Crystal record: Ta2AlSi (P63/mmc)

This crystal was derived from Ti2AlSi (P63/mmc; itself made from Ti2AlC by substitution) by replacing Ti by Ta.

How was it computed?
PBEsol: plane-wave DFT, gave the structure

Computing times, on virtual CPUs of a shared Intel Xeon (Granite Rapids) server
Method | k-points | One run
PBEsol | 12×12×3 | 32 s on 1 CPU
r2SCAN | 12×12×3 | 2.7 min on 1 CPU
One run is the wall time to compute the 8-atom cell from scratch, at fixed geometry with those k-points, plus any analysis of its bands, orbitals and charges, which differs between methods.

The density of states is a broadened average over interpolated bands, and can be 20% or more from the value at the Fermi level itself.

Where are the atoms?
The crystal is hexagonal (P63/mmc). Its primitive cell in fractional coordinates:
a, b, c = 3.381, 3.381, 13.908 Å; α, β, γ = 90°, 90°, 120°
Al 0.3333 0.6667 0.75
Al 0.6667 0.3333 0.25
Si 0 0 0
Si 0 0 0.5
Ta 0.3333 0.6667 0.1091
Ta 0.6667 0.3333 0.6091
Ta 0.6667 0.3333 0.8909
Ta 0.3333 0.6667 0.3909

What does the calculation predict?
Method | Formation energy (eV/atom) | Volume per atom (Å³) | Density of states at E_F (states/eV per atom) | Highest phonon at Γ (cm⁻¹)
PBEsol | 0.006 | 17.21 | 0.60 | 448

It has no band gap in PBEsol, and the states at the Fermi level are mainly Ta d. The machine-learned potential MACE-MPA-0 has no result, as it relaxes the parent to another structure.

What is known of its stability?
At 0 K, PBEsol finds no imaginary vibration at the zone centre.